Relaxed structures from a DFT study of Al on As's site in As2Se3 (P21/c)

They can include metastable forms and reference structures, such as a clean host or a free molecule. Learned potentials proposed many of the starting structures, and made any amorphous part.

A periodic cell (1 Al, 23 As and 36 Se atoms, charge -2), relaxed in r2SCAN+rVV10:
60
Lattice="0 9.9959 0 0.1042 0 12.0943 12.9675 0 0.0064" pbc="T T T"
As 8.072 6.783 0.14
As 3.647 6.699 0.191
As 12.419 6.761 0.166
Se 4.348 8.797 1.155
Se 8.723 8.854 1.153
Se 12.924 8.877 1.174
Se 2.046 1.929 1.289
Se 6.364 1.971 1.425
Se 10.658 1.986 1.543
Se 2.091 5.967 1.847
Se 6.56 5.956 1.86
Se 10.861 5.954 1.889
As 5.914 8.081 2.832
As 10.293 8.096 2.85
As 1.521 8.294 2.897
As 0.62 2.71 3.116
As 4.793 2.93 3.105
As 9.323 2.961 3.397
Se 0.264 0.615 4.134
Se 4.298 0.844 4.183
Se 8.522 0.861 4.265
Se 2.269 3.787 4.615
Se 8.904 7.05 4.58
Se 0.201 7.089 4.577
Se 4.53 7.053 4.563
Se 6.317 3.831 4.774
Se 10.844 3.571 5.15
As 2.634 1.813 5.884
As 6.91 1.794 5.858
As 5.937 8.249 6.181
As 1.605 8.259 6.199
As 10.325 8.255 6.18
As 11.407 1.699 6.73
Se 2.274 6.166 7.194
Se 6.632 6.203 7.212
Se 10.924 6.189 7.253
Se 8.297 3.103 7.397
Se 4.152 2.974 7.481
Se 0.255 3.05 7.532
Se 4.433 9.056 7.916
Se 8.749 9.104 7.87
Se 0.124 9.06 7.952
As 3.818 6.926 8.895
As 12.48 6.933 8.947
As 8.191 6.997 8.903
As 2.775 1.953 9.214
As 7.218 1.986 9.223
Al 11.463 2.387 9.191
Se 6.631 4.047 10.289
Se 2.277 4.058 10.261
Se 10.856 4.383 10.373
Se 9.212 1.298 10.548
Se 2.428 7.955 10.613
Se 6.766 7.992 10.623
Se 11.109 8.008 10.64
Se 4.442 1.166 10.822
Se 12.853 1.202 10.789
As 0.673 3.161 11.891
As 5.047 3.175 11.95
As 9.432 3.239 11.98

A periodic cell (1 Al, 23 As and 36 Se atoms, charge -1, net moment 1 μB), relaxed in HSE06:
60
Lattice="0 9.9959 0 0.1042 0 12.0943 12.9675 0 0.0064" pbc="T T T"
As 3.712 6.757 0.148
As 8.075 6.811 0.126
As 12.321 6.779 0.139
Se 0.036 8.801 1.212
Se 4.344 8.787 1.212
Se 8.671 8.852 1.184
Se 1.988 2.012 1.545
Se 6.27 1.962 1.485
Se 10.701 1.997 1.557
Se 2.175 5.914 1.827
Se 6.551 5.957 1.814
Se 10.791 5.96 1.855
As 1.562 7.99 2.87
As 5.937 8.029 2.851
As 10.228 8.066 2.861
As 0.588 3.016 3.245
As 4.846 2.992 3.176
As 9.212 3.006 3.161
Se 4.284 0.908 4.229
Se 8.56 0.88 4.179
Se 12.953 0.911 4.281
Se 0.175 6.986 4.58
Se 4.581 7.001 4.578
Se 8.867 7.035 4.578
Se 6.418 3.777 4.818
Se 2.197 3.801 4.854
Se 10.711 3.765 4.852
As 7.048 1.721 5.844
As 11.292 1.657 5.88
As 2.77 1.769 5.937
As 1.531 8.224 6.194
As 5.952 8.195 6.196
As 10.305 8.216 6.168
Se 10.841 6.145 7.312
Se 2.19 6.177 7.268
Se 6.646 6.18 7.257
Se 8.494 2.962 7.378
Se 12.631 2.842 7.475
Se 4.18 2.938 7.543
Se 8.75 9.088 7.822
Se 12.958 9.081 7.809
Se 4.407 9.022 7.871
As 3.784 6.928 8.885
As 12.409 6.918 8.928
As 8.202 7.002 8.905
As 7.362 1.907 9.193
As 2.782 1.955 9.265
Al 11.511 2.446 9.528
Se 6.743 3.935 10.286
Se 2.233 4.039 10.308
Se 9.431 1.303 10.439
Se 10.939 4.532 10.469
Se 2.437 7.947 10.625
Se 6.781 7.991 10.614
Se 11.106 8.05 10.639
Se 4.389 1.147 10.868
Se 12.977 1.208 10.941
As 5.09 3.156 11.909
As 0.705 3.191 12.02
As 9.537 3.196 11.984

A periodic cell (1 Al, 23 As and 36 Se atoms, charge -1, net moment 1 μB), relaxed in DD-RSH-CAM:
60
Lattice="0 9.9959 0 0.1042 0 12.0943 12.9675 0 0.0064" pbc="T T T"
As 3.712 6.76 0.149
As 8.073 6.812 0.127
As 12.322 6.781 0.139
Se 0.035 8.802 1.213
Se 4.344 8.789 1.213
Se 8.671 8.852 1.185
Se 1.987 2.009 1.546
Se 6.269 1.96 1.486
Se 10.699 1.998 1.555
Se 2.175 5.916 1.827
Se 6.55 5.959 1.815
Se 10.792 5.963 1.855
As 1.56 7.99 2.87
As 5.935 8.03 2.852
As 10.227 8.067 2.862
As 0.59 3.017 3.244
As 4.847 2.993 3.175
As 9.213 3.009 3.16
Se 4.285 0.91 4.23
Se 8.56 0.883 4.176
Se 12.954 0.913 4.283
Se 0.177 6.985 4.581
Se 4.582 6.999 4.579
Se 8.868 7.034 4.578
Se 6.419 3.779 4.815
Se 2.197 3.802 4.852
Se 10.712 3.766 4.85
As 7.048 1.724 5.841
As 11.292 1.66 5.878
As 2.769 1.77 5.936
As 1.531 8.221 6.195
As 5.952 8.194 6.196
As 10.305 8.214 6.17
Se 10.84 6.145 7.312
Se 2.19 6.174 7.27
Se 6.646 6.179 7.258
Se 8.493 2.963 7.376
Se 12.63 2.842 7.475
Se 4.179 2.941 7.542
Se 8.749 9.085 7.823
Se 12.959 9.076 7.811
Se 4.406 9.02 7.87
As 3.782 6.927 8.886
As 12.409 6.918 8.927
As 8.2 7 8.906
As 7.363 1.907 9.19
As 2.785 1.954 9.264
Al 11.512 2.443 9.528
Se 6.744 3.933 10.287
Se 2.235 4.037 10.308
Se 9.432 1.304 10.437
Se 10.94 4.527 10.475
Se 2.438 7.949 10.626
Se 6.781 7.992 10.614
Se 11.107 8.05 10.638
Se 4.389 1.145 10.867
Se 12.979 1.207 10.941
As 5.092 3.152 11.908
As 0.708 3.189 12.021
As 9.533 3.195 11.983

A periodic cell (24 As and 36 Se atoms), relaxed in HSE06:
60
Lattice="0 9.9959 0 0.1042 0 12.0943 12.9675 0 0.0064" pbc="T T T"
As 3.807 6.755 0.14
As 8.129 6.755 0.142
As 12.452 6.755 0.144
Se 0.132 8.799 1.173
Se 4.454 8.799 1.175
Se 8.777 8.799 1.178
Se 1.891 2.043 1.483
Se 6.214 2.043 1.485
Se 10.536 2.043 1.487
Se 2.284 5.947 1.846
Se 6.607 5.947 1.848
Se 10.929 5.947 1.85
As 1.696 8.046 2.842
As 6.019 8.046 2.845
As 10.341 8.047 2.847
As 0.506 3.046 3.205
As 4.828 3.046 3.207
As 9.151 3.046 3.209
Se 4.238 0.947 4.205
Se 8.561 0.947 4.207
Se 12.883 0.947 4.209
Se 0.319 7.041 4.569
Se 4.642 7.041 4.572
Se 8.964 7.041 4.574
Se 2.067 3.803 4.873
Se 6.389 3.803 4.875
Se 10.712 3.803 4.877
As 2.723 1.762 5.911
As 7.045 1.762 5.913
As 11.368 1.762 5.916
As 1.704 8.234 6.185
As 6.026 8.234 6.187
As 10.349 8.234 6.189
Se 2.36 6.193 7.223
Se 6.682 6.193 7.225
Se 11.005 6.193 7.228
Se 4.108 2.955 7.527
Se 8.43 2.955 7.529
Se 12.753 2.955 7.531
Se 0.189 9.049 7.891
Se 4.511 9.049 7.893
Se 8.834 9.049 7.896
As 3.921 6.95 8.891
As 8.243 6.95 8.893
As 12.566 6.95 8.896
As 2.73 1.949 9.254
As 7.053 1.949 9.256
As 11.376 1.949 9.258
Se 2.143 4.049 10.251
Se 6.465 4.049 10.253
Se 10.788 4.049 10.255
Se 2.536 7.953 10.614
Se 6.858 7.953 10.616
Se 11.181 7.953 10.618
Se 4.295 1.197 10.923
Se 8.617 1.197 10.925
Se 12.94 1.197 10.927
As 0.62 3.24 11.956
As 4.943 3.241 11.958
As 9.265 3.24 11.96

A periodic cell (1 Al, 23 As and 36 Se atoms), relaxed in HSE06:
60
Lattice="0 9.9959 0 0.1042 0 12.0943 12.9675 0 0.0064" pbc="T T T"
As 8.113 6.796 0.146
As 3.767 6.736 0.165
As 12.411 6.79 0.159
Se 0.117 8.815 1.213
Se 4.399 8.781 1.199
Se 8.738 8.85 1.161
Se 1.933 2.021 1.547
Se 6.206 1.998 1.474
Se 10.598 2.048 1.528
Se 6.603 5.966 1.848
Se 2.23 5.931 1.856
Se 10.871 6 1.859
As 10.304 8.105 2.841
As 1.647 8.02 2.881
As 5.977 8.045 2.857
As 9.097 3.051 3.146
As 0.547 3.035 3.247
As 4.773 3.022 3.166
Se 8.452 0.939 4.091
Se 4.238 0.926 4.205
Se 12.868 0.947 4.239
Se 0.259 7.012 4.594
Se 4.617 7.017 4.58
Se 8.941 7.07 4.565
Se 6.33 3.806 4.825
Se 2.147 3.792 4.878
Se 10.607 3.762 4.865
As 6.973 1.744 5.813
As 11.2 1.677 5.849
As 2.739 1.752 5.932
As 1.651 8.19 6.21
As 5.988 8.199 6.206
As 10.344 8.208 6.192
Se 6.682 6.176 7.248
Se 2.298 6.154 7.262
Se 10.953 6.174 7.261
Se 8.427 2.94 7.374
Se 12.542 2.77 7.501
Se 4.14 2.902 7.559
Se 0.147 9.038 7.903
Se 4.468 9.009 7.905
Se 8.784 9.066 7.851
As 3.871 6.914 8.91
As 8.227 6.987 8.911
As 12.52 6.957 8.924
As 7.272 1.878 9.174
As 2.723 1.924 9.273
Al 11.42 2.38 9.556
Se 6.653 3.916 10.244
Se 2.16 4.018 10.289
Se 9.323 1.255 10.448
Se 10.801 4.443 10.528
Se 2.502 7.928 10.634
Se 6.825 7.971 10.625
Se 11.183 8.036 10.636
Se 4.313 1.144 10.899
Se 12.904 1.191 10.978
As 5.015 3.176 11.893
As 0.651 3.192 12.016
As 9.362 3.179 11.957

A periodic cell (1 Al, 23 As and 36 Se atoms, charge -1, atomic moments summing to 0.5 μB), relaxed in HSE06:
60
Lattice="0 9.9959 0 0.1042 0 12.0943 12.9675 0 0.0064" pbc="T T T"
As 3.712 6.757 0.148
As 8.075 6.811 0.126
As 12.322 6.779 0.139
Se 0.035 8.8 1.212
Se 4.343 8.787 1.212
Se 8.67 8.851 1.184
Se 1.986 2.014 1.546
Se 6.265 1.963 1.486
Se 10.699 1.998 1.557
Se 2.174 5.918 1.827
Se 6.551 5.961 1.814
Se 10.79 5.965 1.854
As 1.561 7.992 2.87
As 5.936 8.032 2.851
As 10.227 8.069 2.861
As 0.589 3.018 3.245
As 4.846 2.994 3.176
As 9.213 3.007 3.161
Se 4.285 0.912 4.23
Se 8.558 0.883 4.18
Se 12.953 0.914 4.281
Se 0.178 6.988 4.581
Se 4.585 7.002 4.578
Se 8.87 7.037 4.577
Se 6.418 3.777 4.818
Se 2.197 3.799 4.855
Se 10.711 3.764 4.853
As 7.046 1.721 5.843
As 11.29 1.657 5.878
As 2.769 1.768 5.937
As 1.532 8.223 6.195
As 5.952 8.196 6.197
As 10.305 8.216 6.17
Se 10.839 6.146 7.312
Se 2.19 6.176 7.268
Se 6.645 6.181 7.257
Se 8.49 2.96 7.378
Se 12.628 2.837 7.475
Se 4.176 2.937 7.545
Se 8.749 9.085 7.822
Se 12.959 9.076 7.81
Se 4.407 9.018 7.871
As 3.784 6.925 8.884
As 12.408 6.916 8.927
As 8.202 7.001 8.904
As 7.363 1.903 9.192
As 2.782 1.951 9.267
Al 11.513 2.447 9.531
Se 6.745 3.93 10.286
Se 2.234 4.035 10.308
Se 9.433 1.305 10.437
Se 10.941 4.533 10.47
Se 2.441 7.946 10.624
Se 6.784 7.991 10.614
Se 11.109 8.049 10.638
Se 4.391 1.147 10.867
Se 12.977 1.208 10.943
As 5.091 3.155 11.907
As 0.705 3.192 12.02
As 9.54 3.196 11.982

A periodic cell (1 Al, 23 As and 36 Se atoms, charge -2), relaxed in HSE06:
60
Lattice="0 9.9959 0 0.1042 0 12.0943 12.9675 0 0.0064" pbc="T T T"
As 12.177 6.743 0.112
As 8.219 6.848 0.128
As 3.758 6.707 0.186
Se 4.37 8.744 1.229
Se 0.011 8.696 1.287
Se 8.558 8.879 1.286
Se 6.262 1.957 1.467
Se 10.743 2.014 1.527
Se 2.049 2.065 1.542
Se 6.586 5.918 1.796
Se 2.239 5.866 1.871
Se 10.69 5.938 1.909
As 1.583 7.931 2.921
As 5.963 7.956 2.868
As 10.163 8.046 2.886
As 9.225 3.049 3.106
As 4.854 3.003 3.168
As 0.665 3.092 3.22
Se 8.591 0.94 4.106
Se 4.284 0.916 4.217
Se 12.998 1.017 4.224
Se 0.189 6.893 4.624
Se 4.571 6.932 4.595
Se 8.778 7.046 4.603
Se 2.29 3.824 4.846
Se 6.433 3.78 4.814
Se 10.69 3.879 4.801
As 7.086 1.727 5.813
As 11.361 1.821 5.844
As 2.757 1.759 5.924
As 10.186 8.322 6.132
As 5.945 8.14 6.19
As 1.362 7.913 6.456
Se 2.539 5.953 7.238
Se 10.987 6.396 7.223
Se 6.627 6.133 7.27
Se 8.532 2.902 7.399
Se 4.228 2.83 7.55
Se 12.618 3.065 7.454
Se 8.625 9.067 7.842
Se 4.456 8.97 7.907
Se 12.309 9.926 7.915
As 12.707 7.644 8.402
As 3.932 6.866 8.935
As 8.22 6.964 8.899
As 7.378 1.817 9.198
As 2.774 1.908 9.27
Al 11.622 1.933 9.387
Se 6.749 3.864 10.267
Se 2.239 4.014 10.275
Se 10.979 4.121 10.356
Se 9.353 1.106 10.507
Se 2.467 7.821 10.626
Se 6.829 7.929 10.628
Se 10.869 7.948 10.803
Se 4.369 1.108 10.891
Se 0.173 1.126 11.015
As 5.077 3.14 11.888
As 9.521 3.098 11.894
As 0.725 3.191 12

A periodic cell (24 As and 36 Se atoms), relaxed in DD-RSH-CAM:
60
Lattice="0 9.9959 0 0.1042 0 12.0943 12.9675 0 0.0064" pbc="T T T"
As 3.798 6.765 0.155
As 8.121 6.765 0.157
As 12.443 6.765 0.16
Se 0.131 8.796 1.178
Se 4.453 8.796 1.18
Se 8.776 8.796 1.182
Se 1.878 2.059 1.48
Se 6.2 2.059 1.482
Se 10.523 2.059 1.485
Se 2.282 5.966 1.85
Se 6.604 5.966 1.852
Se 10.927 5.966 1.855
As 1.686 8.053 2.838
As 6.008 8.053 2.841
As 10.331 8.053 2.843
As 0.517 3.053 3.208
As 4.839 3.053 3.21
As 9.162 3.053 3.212
Se 4.241 0.968 4.201
Se 8.564 0.968 4.203
Se 12.886 0.968 4.205
Se 0.332 7.057 4.57
Se 4.655 7.057 4.572
Se 8.977 7.057 4.575
Se 2.069 3.799 4.869
Se 6.391 3.799 4.871
Se 10.714 3.799 4.873
As 2.731 1.771 5.898
As 7.053 1.771 5.9
As 11.376 1.771 5.902
As 1.696 8.225 6.199
As 6.018 8.225 6.201
As 10.341 8.225 6.203
Se 2.358 6.197 7.227
Se 6.68 6.197 7.229
Se 11.003 6.197 7.232
Se 4.094 2.939 7.526
Se 8.417 2.939 7.528
Se 12.739 2.939 7.53
Se 0.185 9.028 7.895
Se 4.508 9.028 7.897
Se 8.83 9.028 7.899
As 3.91 6.943 8.889
As 8.232 6.943 8.891
As 12.555 6.943 8.893
As 2.741 1.943 9.258
As 7.063 1.943 9.26
As 11.386 1.943 9.262
Se 2.145 4.03 10.246
Se 6.467 4.03 10.248
Se 10.79 4.03 10.251
Se 2.549 7.937 10.616
Se 6.871 7.937 10.618
Se 11.194 7.937 10.62
Se 4.296 1.2 10.918
Se 8.619 1.2 10.921
Se 12.941 1.2 10.923
As 0.628 3.231 11.941
As 4.951 3.231 11.943
As 9.273 3.231 11.945

A periodic cell (1 Al, 23 As and 36 Se atoms), relaxed in DD-RSH-CAM:
60
Lattice="0 9.9959 0 0.1042 0 12.0943 12.9675 0 0.0064" pbc="T T T"
As 3.763 6.742 0.177
As 8.107 6.803 0.162
As 12.404 6.798 0.172
Se 0.114 8.814 1.217
Se 4.395 8.78 1.204
Se 8.736 8.85 1.167
Se 1.926 2.034 1.543
Se 6.193 2.008 1.471
Se 10.586 2.058 1.52
Se 2.234 5.955 1.865
Se 6.605 5.986 1.86
Se 10.874 6.017 1.868
As 10.293 8.109 2.84
As 1.636 8.03 2.88
As 5.967 8.055 2.855
As 9.109 3.057 3.145
As 0.557 3.044 3.243
As 4.786 3.028 3.167
Se 8.451 0.96 4.085
Se 4.234 0.944 4.194
Se 12.868 0.97 4.226
Se 0.272 7.025 4.598
Se 4.629 7.03 4.582
Se 8.952 7.081 4.57
Se 6.334 3.805 4.821
Se 2.142 3.788 4.875
Se 10.613 3.76 4.854
As 11.207 1.683 5.831
As 6.977 1.751 5.8
As 2.74 1.756 5.917
As 1.646 8.184 6.224
As 5.98 8.193 6.22
As 10.336 8.204 6.206
Se 2.296 6.156 7.264
Se 6.677 6.179 7.253
Se 10.95 6.178 7.263
Se 8.415 2.929 7.369
Se 12.534 2.752 7.494
Se 4.121 2.894 7.552
Se 0.148 9.018 7.913
Se 4.465 8.988 7.914
Se 8.784 9.044 7.864
As 3.859 6.904 8.909
As 12.508 6.948 8.923
As 8.215 6.974 8.911
As 7.287 1.871 9.172
As 2.735 1.915 9.274
Al 11.425 2.376 9.556
Se 6.657 3.896 10.233
Se 2.16 3.998 10.282
Se 9.327 1.256 10.449
Se 10.799 4.431 10.535
Se 2.513 7.918 10.637
Se 6.835 7.956 10.63
Se 11.197 8.029 10.638
Se 4.322 1.142 10.89
Se 12.904 1.192 10.984
As 5.026 3.164 11.876
As 9.362 3.175 11.948
As 0.658 3.185 12.004

A periodic cell (1 Al, 23 As and 36 Se atoms, charge -1, atomic moments summing to 0.5 μB), relaxed in DD-RSH-CAM:
60
Lattice="0 9.9959 0 0.1042 0 12.0943 12.9675 0 0.0064" pbc="T T T"
As 8.07 6.817 0.143
As 12.313 6.785 0.149
As 3.707 6.76 0.161
Se 0.03 8.795 1.213
Se 4.34 8.782 1.214
Se 8.669 8.851 1.189
Se 1.979 2.027 1.544
Se 6.253 1.97 1.485
Se 10.691 2.008 1.551
Se 2.175 5.94 1.836
Se 6.551 5.981 1.826
Se 10.792 5.987 1.864
As 5.926 8.042 2.849
As 1.55 8.003 2.867
As 10.217 8.078 2.86
As 0.596 3.021 3.245
As 4.859 3.001 3.176
As 9.228 3.01 3.161
Se 4.283 0.932 4.22
Se 8.559 0.901 4.171
Se 12.952 0.93 4.269
Se 0.191 6.999 4.581
Se 4.595 7.014 4.579
Se 8.88 7.05 4.578
Se 6.42 3.772 4.815
Se 10.714 3.764 4.846
Se 2.191 3.794 4.853
As 7.053 1.725 5.83
As 11.302 1.669 5.862
As 2.771 1.771 5.923
As 1.526 8.217 6.206
As 5.943 8.19 6.211
As 10.293 8.212 6.182
Se 10.834 6.15 7.313
Se 2.189 6.181 7.269
Se 6.642 6.182 7.26
Se 8.478 2.945 7.376
Se 12.621 2.827 7.47
Se 4.158 2.925 7.538
Se 8.746 9.067 7.83
Se 12.958 9.059 7.813
Se 4.406 8.998 7.882
As 3.775 6.915 8.883
As 12.394 6.913 8.922
As 8.188 6.993 8.903
As 7.375 1.893 9.19
As 2.795 1.941 9.27
Al 11.519 2.446 9.53
Se 6.75 3.909 10.276
Se 2.235 4.012 10.304
Se 9.439 1.31 10.438
Se 10.945 4.527 10.472
Se 2.453 7.931 10.627
Se 6.794 7.975 10.62
Se 11.119 8.043 10.64
Se 4.398 1.145 10.864
Se 12.975 1.211 10.952
As 5.104 3.145 11.893
As 0.71 3.186 12.011
As 9.548 3.194 11.97

A periodic cell (1 Al, 23 As and 36 Se atoms, charge -2), relaxed in DD-RSH-CAM:
60
Lattice="0 9.9959 0 0.1042 0 12.0943 12.9675 0 0.0064" pbc="T T T"
As 12.167 6.749 0.137
As 8.205 6.848 0.14
As 3.749 6.714 0.2
Se 4.371 8.742 1.232
Se 0.011 8.693 1.297
Se 8.561 8.875 1.278
Se 6.253 1.967 1.467
Se 10.733 2.027 1.519
Se 2.045 2.081 1.54
Se 6.587 5.939 1.805
Se 2.239 5.883 1.879
Se 10.687 5.959 1.932
As 1.578 7.938 2.92
As 5.951 7.963 2.868
As 10.146 8.054 2.889
As 9.242 3.054 3.11
As 4.867 3.01 3.168
As 0.677 3.103 3.219
Se 8.596 0.958 4.1
Se 4.285 0.938 4.207
Se 12.997 1.039 4.208
Se 0.201 6.898 4.62
Se 4.583 6.938 4.597
Se 8.781 7.061 4.605
Se 2.285 3.821 4.85
Se 6.435 3.775 4.812
Se 10.702 3.873 4.8
As 7.097 1.731 5.8
As 11.373 1.823 5.833
As 2.761 1.762 5.91
As 10.172 8.32 6.143
As 5.94 8.133 6.202
As 1.355 7.907 6.453
Se 10.988 6.409 7.219
Se 2.52 5.958 7.25
Se 6.624 6.134 7.272
Se 8.521 2.893 7.397
Se 12.607 3.053 7.449
Se 4.212 2.821 7.543
Se 4.455 8.947 7.913
Se 8.624 9.052 7.852
Se 12.307 9.929 7.911
As 12.699 7.659 8.388
As 3.917 6.857 8.933
As 8.208 6.955 8.894
As 7.388 1.807 9.193
As 2.788 1.898 9.272
Al 11.63 1.929 9.392
Se 6.75 3.841 10.253
Se 2.24 3.993 10.265
Se 10.983 4.11 10.366
Se 9.349 1.107 10.507
Se 2.478 7.809 10.631
Se 6.837 7.912 10.628
Se 10.883 7.936 10.815
Se 4.378 1.103 10.884
Se 0.176 1.119 11.025
As 5.09 3.126 11.871
As 9.523 3.093 11.884
As 0.736 3.179 11.987
